Relaxed structures: GaInSb2

The amount of Sn in GaInSb2 was varied, by putting it in place of one Ga atom in cells of 32 and 16 atoms. In each cell the atoms and the lattice relaxed.

Sn substituting for Ga in GaInSb2 (P-4m2), 12.5% Sn, relaxed in PBEsol (VASP):
{"group": "I-42m", "cell": {"a": 12.715, "c": 12.747}, "sites": [["Ga", "2b", 0, 0, 0.5], ["Ga", "4c", 0, 0.5, 0], ["Ga", "8i", 0.247, 0.247, 0.5016], ["In", "16j", 0.0019, 0.2525, 0.252], ["Sb", "8i", 0.124, 0.124, 0.3834], ["Sb", "8i", 0.1331, 0.1331, 0.8764], ["Sb", "16j", 0.1246, 0.3753, 0.1157], ["Sn", "2a", 0, 0, 0]]}

Sn substituting for Ga in GaInSb2 (P-4m2), 25% Sn, relaxed in PBEsol (VASP):
{"group": "I-4m2", "cell": {"a": 9.063, "c": 12.794}, "sites": [["Ga", "2b", 0, 0, 0.5], ["Ga", "4f", 0, 0.5, 0.0041], ["In", "8h", 0.2463, 0.2537, 0.25], ["Sb", "8i", 0, 0.2486, 0.3844], ["Sb", "8i", 0, 0.2636, 0.8775], ["Sn", "2a", 0, 0, 0]]}
